Relaxed structures: Zr

Films of Zr with (0001) faces were cut to different thicknesses. Each has the bulk's composition, and bare surfaces. The in-plane lattice was held at the bulk's, and all atoms relaxed.

The (0001) surface of Zr (P63/mmc), 5.2 Å film, relaxed in PBE (GPAW):
2
Lattice="3.2273 0 0 -1.6137 2.7949 0 0 0 15.586" pbc="T T F"
Zr 0 1.863 6.645
Zr 1.614 0.932 8.941

The (0001) surface of Zr (P63/mmc), 5.2 Å film, relaxed in PBEsol (VASP):
2
Lattice="3.1856 0 0 -1.5928 2.7588 0 0 0 15.586" pbc="T T F"
Zr 0 1.839 6.656
Zr 1.593 0.92 8.93

The (0001) surface of Zr (P63/mmc), 7.8 Å film, relaxed in PBEsol (VASP):
3
Lattice="3.1856 0 0 -1.5928 2.7588 0 0 0 18.1719" pbc="T T F"
Zr 0 1.839 6.616
Zr 1.593 0.92 9.086
Zr 0 1.839 11.556

The (0001) surface of Zr (P63/mmc), 10.3 Å film, relaxed in PBEsol (VASP):
4
Lattice="3.1856 0 0 -1.5928 2.7588 0 0 0 20.7579" pbc="T T F"
Zr 0 1.839 6.653
Zr 1.593 0.92 9.052
Zr 0 1.839 11.706
Zr 1.593 0.92 14.105

The (0001) surface of Zr (P63/mmc), 12.9 Å film, relaxed in PBEsol (VASP):
5
Lattice="3.1856 0 0 -1.5928 2.7588 0 0 0 23.3439" pbc="T T F"
Zr 0 1.839 6.674
Zr 1.593 0.92 9.064
Zr 0 1.839 11.672
Zr 1.593 0.92 14.28
Zr 0 1.839 16.67
